Trigonal Th3P4 from first principles

Th3P4 was built from Th3N4 (R-3m) by replacing N by P.

PBEsol: plane-wave DFT (our DFT code), gave the structure
HSE06: hybrid DFT (our DFT code), at the PBEsol geometry
mTASK: meta-GGA DFT (VASP), at the PBEsol geometry
B1WC: hybrid DFT (VASP), at the PBEsol geometry

Computing times, on virtual CPUs of a shared AMD EPYC server
Method | k-points | One run
PBEsol (our DFT code) | 9×9×9 | 55 s on 1 CPU
mTASK (VASP) | 9×9×9 | not given
HSE06 (our DFT code) | 5×5×5 | 75 s on 2 CPUs
B1WC (VASP) | 5×5×5 | not given
One run is the wall time to compute the 7-atom cell from scratch, at fixed geometry with those k-points, plus any analysis of its bands, orbitals and charges, which differs between methods.

Spin-orbit coupling is left out of the properties listed below, though the crystal holds Th. The formation energy's elemental references include orthorhombic P. mTASK is a more strongly nonlocal form of the meta-GGA TASK, made for the gaps of low-dimensional materials. B1WC is a global hybrid on the Wu-Cohen GGA, made for ferroelectric oxides.

data_Th3P4
_symmetry_space_group_name_H-M 'R-3m'
_symmetry_Int_Tables_number 166
_cell_length_a 4.65
_cell_length_b 4.65
_cell_length_c 27.12
_cell_angle_alpha 90
_cell_angle_beta 90
_cell_angle_gamma 120
loop_
_atom_site_label
_atom_site_fract_x
_atom_site_fract_y
_atom_site_fract_z
P1 0 0 0.1251
P2 0 0 0.3773
Th1 0 0 0
Th2 0 0 0.2286

At 0 K, PBEsol finds no imaginary vibration at the zone centre.

Property | Method and value
Band gap (eV) | PBEsol gives 0.00, HSE06 gives 0.16, mTASK gives 0.48, B1WC gives 0.37
Formation energy (eV/atom) | PBEsol gives −1.172
Volume per atom (Å³) | PBEsol gives 24.18
Bulk modulus (GPa) | PBEsol gives 77
Harmonic-mean electron mass (m_e) | mTASK gives 0.177
Shear modulus (GPa) | PBEsol gives 24
Debye temperature from elasticity (K) | PBEsol gives 199
Highest TO phonon at Γ (cm⁻¹) | PBEsol gives 297

It has no band gap in PBEsol. r2SCAN in our DFT code has no result, as it relaxes the crystal to another structure. r2SCAN in the program VASP has no result, as it relaxes the crystal to another structure.